Trigonal Sn4GeSi3 from first principles

The starting structure is that of Si (Fd-3m), with 1/2 of the Si replaced by Sn and 1/8 of the Si replaced by Ge in one ordered arrangement.

Method
We optimised the atoms and lattice with plane-wave PBEsol, keeping the symmetry. For comparison we relaxed it with the machine-learned potential PET-OMat-S.

Computing times, on virtual CPUs of a shared Intel Xeon (Granite Rapids) server
Method | k-points | One run
PBEsol | 10×10×10 | 4.2 min on 2 CPUs
r2SCAN | 10×10×10 | 5.2 min on 1 CPU
PET-OMat-S | n/a | under 1 s on 1 CPU
One run is the wall time to compute the 8-atom cell from scratch, at fixed geometry with those k-points, plus any analysis of its bands, orbitals and charges, which differs between methods.

The density of states is a broadened average over interpolated bands, and can be 20% or more from the value at the Fermi level itself.

Structure
The crystal is trigonal (R3m). Its primitive cell in POSCAR format:
Sn4GeSi3
1.0
2.112 -3.6581 0
-2.112 -3.6581 0
0 2.4387 -14.0764
Si Ge Sn
3 1 4
Direct
0.6292 0.6292 0.8875
0.6849 0.6849 0.0546
0.3658 0.3658 0.0975
0.947 0.947 0.841
0.1887 0.1887 0.5661
0.8843 0.8843 0.653
0.4273 0.4273 0.2818
0.1229 0.1229 0.3686

Properties
Property | Method and value
Formation energy (eV/atom) | PBEsol gives 0.179, PET-OMat-S gives 0.194
Volume per atom (Å³) | PBEsol gives 27.19, PET-OMat-S gives 28.28
Bulk modulus (GPa) | PET-OMat-S gives 46
Density of states at E_F (states/eV per atom) | PBEsol gives 0.21

It has no band gap in PBEsol.

Stability
At 0 K, PET-OMat-S finds a vibration that is very soft or unstable. In PBEsol it is unstable against its elements.